Relaxed structures: CdSnO3

In CdSnO3, every Sn atom was replaced by Se or Hf. Each began in the structure of CdSnO3, and the atoms and the lattice relaxed within its symmetry.

CdSeO3 (Pnma), unstable to distortion according to a learned potential, relaxed in PBEsol (GPAW):
{"group": "Pnma", "cell": {"a": 5.549, "b": 7.833, "c": 5.408}, "sites": [["Cd", "4c", 0.0482, 0.25, 0.9839], ["O", "4c", 0.0517, 0.75, 0.616], ["O", "8d", 0.2043, 0.5612, 0.2011], ["Se", "4b", 0, 0, 0.5]]}

CdSeO3 (Pnma), held on the lattice of CdSnO3, relaxed in PBEsol (GPAW):
{"group": "Pnma", "cell": {"a": 5.587, "b": 7.903, "c": 5.469}, "sites": [["Cd", "4c", 0.0469, 0.25, 0.9838], ["O", "4c", 0.0529, 0.75, 0.6167], ["O", "8d", 0.206, 0.5618, 0.2031], ["Se", "4b", 0, 0, 0.5]]}
